Computed properties of Rb2Al2PbSn (P4mm)

This crystal was modelled from Rb2In2PbSn (P4mm) by replacing In by Al.

VASP relaxed the cell in r2SCAN, with PBE PAW potentials (Al, Rb_sv, Sn_d, Pb_d), a 450 eV cutoff, Gaussian smearing of 0.1 eV. A copy was also relaxed with PBEsol (VASP) and the machine-learned potential MACE-MPA-0.

Computing times, on virtual CPUs of a shared Intel Xeon server
Method | k-points | One run
r2SCAN (VASP) | 8×8×5 | 4 min on 1 CPU
PBEsol (VASP) | 8×8×5 | 1.7 min on 1 CPU
HSE06 (VASP) | 6×6×4 | 2.5 min on 16 CPUs
MACE-MPA-0 | n/a | under 1 s on 1 CPU
One run is the wall time to compute the 6-atom cell from scratch, at fixed geometry with those k-points, plus any analysis of its bands, orbitals and charges, which differs between methods. HSE06 (VASP) takes its exact exchange from every second k-point along each axis.

In a related crystal, the reflectance at 589 nm still moved on a denser k-mesh. Optical values are for the mean permittivity over polarisations, from direct transitions, broadened by 0.1 eV or more, and lack excitons, local fields and phonons. They have a k-mesh of their own (14×14×8), which can leave them a few per cent off. Free electrons have Gaussian fillings of 0.2 eV here, and an assumed damping of 0.1 eV. In tests on known metals, the reflectance of orange or red light was typically 5 points off, but up to 30 in coloured ones such as copper and gold. In tests on known crystals, the index and extinction at 193 nm were typically 0.1 off, and at times 0.6.

Property | Method and value
Formation energy (eV/atom) | r2SCAN gives −0.182, PBEsol gives −0.122, MACE-MPA-0 gives −0.101
Volume per atom (Å³) | r2SCAN gives 32.97, PBEsol gives 32.09, MACE-MPA-0 gives 33.74
Reflectance at 589 nm (%) | r2SCAN gives 54.3, PBEsol gives 55.1
Refractive index at 589 nm | r2SCAN gives 4.47, PBEsol gives 2.98
Extinction coefficient at 193 nm | r2SCAN gives 1.56, PBEsol gives 1.43
Bulk modulus (GPa) | MACE-MPA-0 gives 17

It has no band gap in r2SCAN. It has none in HSE06 either.

At 0 K, MACE-MPA-0 finds no imaginary vibration in a supercell of 48 atoms.

data_Rb2Al2PbSn
_symmetry_space_group_name_H-M 'P4mm'
_symmetry_Int_Tables_number 99
_cell_length_a 4.678
_cell_length_b 4.678
_cell_length_c 9.039
_cell_angle_alpha 90
_cell_angle_beta 90
_cell_angle_gamma 90
loop_
_atom_site_label
_atom_site_fract_x
_atom_site_fract_y
_atom_site_fract_z
Rb1 0 0 0.0051
Rb2 0.5 0.5 0.3174
Al1 0 0.5 0.6651
Sn1 0.5 0.5 0.8466
Pb1 0 0 0.4731